Computed properties of Ag2Sb2TeSe3 (I4/mmm)

This crystal was built from AgSbTe2 (P4/mmm) by replacing 75% of the Te by Se in an ordered pattern.

VASP relaxed the cell in r2SCAN, with PBE PAW potentials (Se, Ag, Sb, Te), a 450 eV cutoff, Gaussian smearing of 0.1 eV. A copy was also relaxed with PBEsol (VASP) and the machine-learned potential SevenNet-l3i5.

Computing times, on virtual CPUs of a shared server
Method | k-points | One run
r2SCAN (VASP) | 7×7×7 | 4 min on 1 CPU
PBEsol (VASP) | 7×7×7 | 1.8 min on 1 CPU
SevenNet-l3i5 | n/a | under 1 s on 1 CPU
One run is the wall time to compute the 8-atom cell from scratch, at fixed geometry with those k-points, plus any analysis of its bands, orbitals and charges, which differs between methods.

A machine-learned potential finds that this structure, once disturbed, distorts and gains at least 31 meV per atom. The density of states is a broadened average over interpolated bands, and can be 20% or more from the value at the Fermi level itself.

Method | Formation energy (eV/atom) | Volume per atom (Å³) | Density of states within 0.4 eV of E_F (states/eV per atom)
r2SCAN | −0.122 | 24.61 | 0.37
PBEsol | −0.109 | 23.73 | 0.39
SevenNet-l3i5 | −0.098 | 25.15 | n/a

It has no band gap in r2SCAN.

At 0 K, SevenNet-l3i5 finds it unstable, with imaginary vibration at the zone centre (down to 134i cm⁻¹).

The crystal is tetragonal (I4/mmm). Its primitive cell in extended XYZ format, in Å:
8
Lattice="-4.0959 4.0959 0 -4.0959 -4.0959 0 4.0959 0 5.8684" pbc="T T T"
Ag -2.048 -2.048 0
Ag -2.048 2.048 0
Sb 0 0 2.816
Sb -4.096 0 3.052
Se -2.048 -2.048 2.934
Se -2.048 2.048 2.934
Se 0 0 0
Te -4.096 0 0